Relaxed structures: HfZrN

In HfZrN, every Zr atom was replaced by Nb or Ta. Each began in the structure of HfZrN, and the atoms and the lattice relaxed within its symmetry.

HfZrN (Cmmm), relaxed in r2SCAN-L (VASP):
{"group": "Cmmm", "cell": {"a": 7.52, "b": 7.68, "c": 3.275}, "sites": [["Hf", "4g", 0.2044, 0.5, 0], ["N", "2a", 0, 0, 0], ["N", "2c", 0, 0.5, 0.5], ["Zr", "4j", 0, 0.2045, 0.5]]}

HfZrN (Cmmm), relaxed in HISS (our DFT code):
{"group": "Cmmm", "cell": {"a": 7.531, "b": 7.622, "c": 3.26}, "sites": [["Hf", "4g", 0.2033, 0.5, 0], ["N", "2a", 0, 0, 0], ["N", "2c", 0, 0.5, 0.5], ["Zr", "4j", 0, 0.2026, 0.5]]}

HfZrN (Cmmm), relaxed in HSE06 (our DFT code):
{"group": "Cmmm", "cell": {"a": 7.547, "b": 7.631, "c": 3.263}, "sites": [["Hf", "4g", 0.2037, 0.5, 0], ["N", "2a", 0, 0, 0], ["N", "2c", 0, 0.5, 0.5], ["Zr", "4j", 0, 0.2028, 0.5]]}

HfNbN (Cmmm), relaxed in PBEsol (our DFT code):
{"group": "Cmmm", "cell": {"a": 7.201, "b": 7.48, "c": 3.163}, "sites": [["Hf", "4i", 0, 0.2912, 0], ["N", "2a", 0, 0, 0], ["N", "2c", 0, 0.5, 0.5], ["Nb", "4h", 0.2061, 0, 0.5]]}

HfNbN (Cmmm), relaxed in r2SCAN-L (VASP):
{"group": "Cmmm", "cell": {"a": 7.274, "b": 7.503, "c": 3.19}, "sites": [["Hf", "4i", 0, 0.2905, 0], ["N", "2a", 0, 0, 0], ["N", "2c", 0, 0.5, 0.5], ["Nb", "4h", 0.2071, 0, 0.5]]}

HfNbN (Cmmm), relaxed in r2SCAN+SOC (our DFT code):
{"group": "Cmmm", "cell": {"a": 7.256, "b": 7.505, "c": 3.186}, "sites": [["Hf", "4i", 0, 0.2907, 0], ["N", "2a", 0, 0, 0], ["N", "2c", 0, 0.5, 0.5], ["Nb", "4h", 0.2068, 0, 0.5]]}

HfNbN (Cmmm), relaxed in HISS (our DFT code):
{"group": "Cmmm", "cell": {"a": 7.202, "b": 7.511, "c": 3.164}, "sites": [["Hf", "4i", 0, 0.2916, 0], ["N", "2a", 0, 0, 0], ["N", "2c", 0, 0.5, 0.5], ["Nb", "4h", 0.2048, 0, 0.5]]}

HfNbN (Cmmm), relaxed in HSE06 (our DFT code):
{"group": "Cmmm", "cell": {"a": 7.209, "b": 7.525, "c": 3.175}, "sites": [["Hf", "4i", 0, 0.2915, 0], ["N", "2a", 0, 0, 0], ["N", "2c", 0, 0.5, 0.5], ["Nb", "4h", 0.2047, 0, 0.5]]}

HfTaN (Cmmm), relaxed in PBEsol (our DFT code):
{"group": "Cmmm", "cell": {"a": 7.161, "b": 7.545, "c": 3.139}, "sites": [["Hf", "4i", 0, 0.2907, 0], ["N", "2a", 0, 0, 0], ["N", "2c", 0, 0.5, 0.5], ["Ta", "4h", 0.2063, 0, 0.5]]}

HfTaN (Cmmm), relaxed in r2SCAN-L (VASP):
{"group": "Cmmm", "cell": {"a": 7.228, "b": 7.57, "c": 3.165}, "sites": [["Hf", "4i", 0, 0.2899, 0], ["N", "2a", 0, 0, 0], ["N", "2c", 0, 0.5, 0.5], ["Ta", "4h", 0.2072, 0, 0.5]]}

HfTaN (Cmmm), relaxed in r2SCAN+SOC (our DFT code):
{"group": "Cmmm", "cell": {"a": 7.184, "b": 7.584, "c": 3.159}, "sites": [["Hf", "4i", 0, 0.29, 0], ["N", "2a", 0, 0, 0], ["N", "2c", 0, 0.5, 0.5], ["Ta", "4h", 0.2064, 0, 0.5]]}

HfTaN (Cmmm), relaxed in HISS (our DFT code):
{"group": "Cmmm", "cell": {"a": 7.142, "b": 7.611, "c": 3.144}, "sites": [["Hf", "4i", 0, 0.2912, 0], ["N", "2a", 0, 0, 0], ["N", "2c", 0, 0.5, 0.5], ["Ta", "4h", 0.2037, 0, 0.5]]}

HfTaN (Cmmm), relaxed in HSE06 (our DFT code):
{"group": "Cmmm", "cell": {"a": 7.167, "b": 7.618, "c": 3.152}, "sites": [["Hf", "4i", 0, 0.2911, 0], ["N", "2a", 0, 0, 0], ["N", "2c", 0, 0.5, 0.5], ["Ta", "4h", 0.2044, 0, 0.5]]}

HfTaN (Cmmm), held on the lattice of HfZrN, relaxed in r2SCAN (our DFT code):
{"group": "Cmmm", "cell": {"a": 7.526, "b": 7.667, "c": 3.275}, "sites": [["Hf", "4g", 0.2081, 0.5, 0], ["N", "2a", 0, 0, 0], ["N", "2c", 0, 0.5, 0.5], ["Ta", "4j", 0, 0.2096, 0.5]]}

HfTaN (Cmmm), held on the lattice of HfZrN, relaxed in PBEsol (our DFT code):
{"group": "Cmmm", "cell": {"a": 7.482, "b": 7.604, "c": 3.25}, "sites": [["Hf", "4g", 0.2073, 0.5, 0], ["N", "2a", 0, 0, 0], ["N", "2c", 0, 0.5, 0.5], ["Ta", "4j", 0, 0.2076, 0.5]]}

HfTaN (Cmmm), held on the lattice of HfZrN, relaxed in r2SCAN-L (VASP):
{"group": "Cmmm", "cell": {"a": 7.52, "b": 7.68, "c": 3.275}, "sites": [["Hf", "4g", 0.2087, 0.5, 0], ["N", "2a", 0, 0, 0], ["N", "2c", 0, 0.5, 0.5], ["Ta", "4j", 0, 0.2108, 0.5]]}

HfTaN (Cmmm), held on the lattice of HfZrN, relaxed in r2SCAN+SOC (our DFT code):
{"group": "Cmmm", "cell": {"a": 7.525, "b": 7.665, "c": 3.274}, "sites": [["Hf", "4g", 0.2083, 0.5, 0], ["N", "2a", 0, 0, 0], ["N", "2c", 0, 0.5, 0.5], ["Ta", "4j", 0, 0.2101, 0.5]]}

HfTaN (Cmmm), held on the lattice of HfZrN, relaxed in HISS (our DFT code):
{"group": "Cmmm", "cell": {"a": 7.531, "b": 7.621, "c": 3.261}, "sites": [["Hf", "4g", 0.2072, 0.5, 0], ["N", "2a", 0, 0, 0], ["N", "2c", 0, 0.5, 0.5], ["Ta", "4j", 0, 0.2084, 0.5]]}

HfTaN (Cmmm), held on the lattice of HfZrN, relaxed in HSE06 (our DFT code):
{"group": "Cmmm", "cell": {"a": 7.547, "b": 7.63, "c": 3.264}, "sites": [["Hf", "4g", 0.2073, 0.5, 0], ["N", "2a", 0, 0, 0], ["N", "2c", 0, 0.5, 0.5], ["Ta", "4j", 0, 0.2078, 0.5]]}
